Relaxed structures: GeP

In GeP, every Ge atom was replaced by Si or Ga. Each began in the structure of GeP, and the atoms and the lattice relaxed within its symmetry.

GeP (I4mm), relaxed in mBEEF (VASP):
{"group": "I4mm", "cell": {"a": 3.528, "c": 5.707}, "sites": [["Ge", "2a", 0, 0, 0.9999], ["P", "2a", 0, 0, 0.4166]]}

GeP (I4mm), relaxed in HSE06 (our DFT code):
{"group": "I4mm", "cell": {"a": 3.525, "c": 5.678}, "sites": [["Ge", "2a", 0, 0, 0.9988], ["P", "2a", 0, 0, 0.4177]]}

GeP (I4mm), relaxed in HISS (our DFT code):
{"group": "I4mm", "cell": {"a": 3.504, "c": 5.662}, "sites": [["Ge", "2a", 0, 0, 0], ["P", "2a", 0, 0, 0.4165]]}

GeP (I4mm), relaxed in optB88-vdW (SIESTA):
{"group": "I4mm", "cell": {"a": 3.625, "c": 5.826}, "sites": [["Ge", "2a", 0, 0, 0.9987], ["P", "2a", 0, 0, 0.4178]]}

SiP (I4mm), relaxed in r2SCAN (our DFT code):
{"group": "I4mm", "cell": {"a": 3.405, "c": 5.524}, "sites": [["P", "2a", 0, 0, 0.4165], ["Si", "2a", 0, 0, 0]]}

SiP (I4mm), relaxed in PBEsol (our DFT code):
{"group": "I4mm", "cell": {"a": 3.394, "c": 5.437}, "sites": [["P", "2a", 0, 0, 0.4199], ["Si", "2a", 0, 0, 0.9966]]}

SiP (I4mm), relaxed in LDA (GPAW):
{"group": "I4mm", "cell": {"a": 3.382, "c": 5.421}, "sites": [["P", "2a", 0, 0, 0.4196], ["Si", "2a", 0, 0, 0.9969]]}

SiP (I4mm), relaxed in r2SCAN+rVV10 (VASP):
{"group": "I4mm", "cell": {"a": 3.398, "c": 5.504}, "sites": [["P", "2a", 0, 0, 0.4167], ["Si", "2a", 0, 0, 0.9998]]}

SiP (I4mm), relaxed in mBEEF (VASP):
{"group": "I4mm", "cell": {"a": 3.365, "c": 5.475}, "sites": [["P", "2a", 0, 0, 0.4165], ["Si", "2a", 0, 0, 0]]}

SiP (I4mm), relaxed in HSE06 (our DFT code):
{"group": "I4mm", "cell": {"a": 3.395, "c": 5.474}, "sites": [["P", "2a", 0, 0, 0.4176], ["Si", "2a", 0, 0, 0.9989]]}

SiP (I4mm), relaxed in HISS (our DFT code):
{"group": "I4mm", "cell": {"a": 3.378, "c": 5.475}, "sites": [["P", "2a", 0, 0, 0.4163], ["Si", "2a", 0, 0, 0.0002]]}

SiP (I4mm), relaxed in optB88-vdW (SIESTA):
{"group": "I4mm", "cell": {"a": 3.471, "c": 5.58}, "sites": [["P", "2a", 0, 0, 0.4177], ["Si", "2a", 0, 0, 0.9988]]}

GaP (I4mm), unstable to distortion according to a learned potential, relaxed in mBEEF (VASP):
{"group": "I4mm", "cell": {"a": 3.408, "c": 6.168}, "sites": [["Ga", "2a", 0, 0, 0.016], ["P", "2a", 0, 0, 0.4005]]}

GaP (I4mm), unstable to distortion according to a learned potential, relaxed in HSE06 (our DFT code):
{"group": "I4mm", "cell": {"a": 3.428, "c": 6.128}, "sites": [["Ga", "2a", 0, 0, 0.0142], ["P", "2a", 0, 0, 0.4023]]}

GaP (I4mm), unstable to distortion according to a learned potential, relaxed in HISS (our DFT code):
{"group": "I4mm", "cell": {"a": 3.408, "c": 6.106}, "sites": [["Ga", "2a", 0, 0, 0.015], ["P", "2a", 0, 0, 0.4015]]}

SiP (I4mm), held on the lattice of GeP, relaxed in r2SCAN (our DFT code):
{"group": "I4mm", "cell": {"a": 3.535, "c": 5.723}, "sites": [["P", "2a", 0, 0, 0.4137], ["Si", "2a", 0, 0, 0.0028]]}

SiP (I4mm), held on the lattice of GeP, relaxed in PBEsol (our DFT code):
{"group": "I4mm", "cell": {"a": 3.522, "c": 5.644}, "sites": [["P", "2a", 0, 0, 0.4166], ["Si", "2a", 0, 0, 0.9999]]}

SiP (I4mm), held on the lattice of GeP, relaxed in mBEEF (VASP):
{"group": "I4mm", "cell": {"a": 3.528, "c": 5.707}, "sites": [["P", "2a", 0, 0, 0.4131], ["Si", "2a", 0, 0, 0.0034]]}

SiP (I4mm), held on the lattice of GeP, relaxed in HSE06 (our DFT code):
{"group": "I4mm", "cell": {"a": 3.525, "c": 5.678}, "sites": [["P", "2a", 0, 0, 0.4147], ["Si", "2a", 0, 0, 0.0018]]}

SiP (I4mm), held on the lattice of GeP, relaxed in HISS (our DFT code):
{"group": "I4mm", "cell": {"a": 3.504, "c": 5.664}, "sites": [["P", "2a", 0, 0, 0.4138], ["Si", "2a", 0, 0, 0.0027]]}
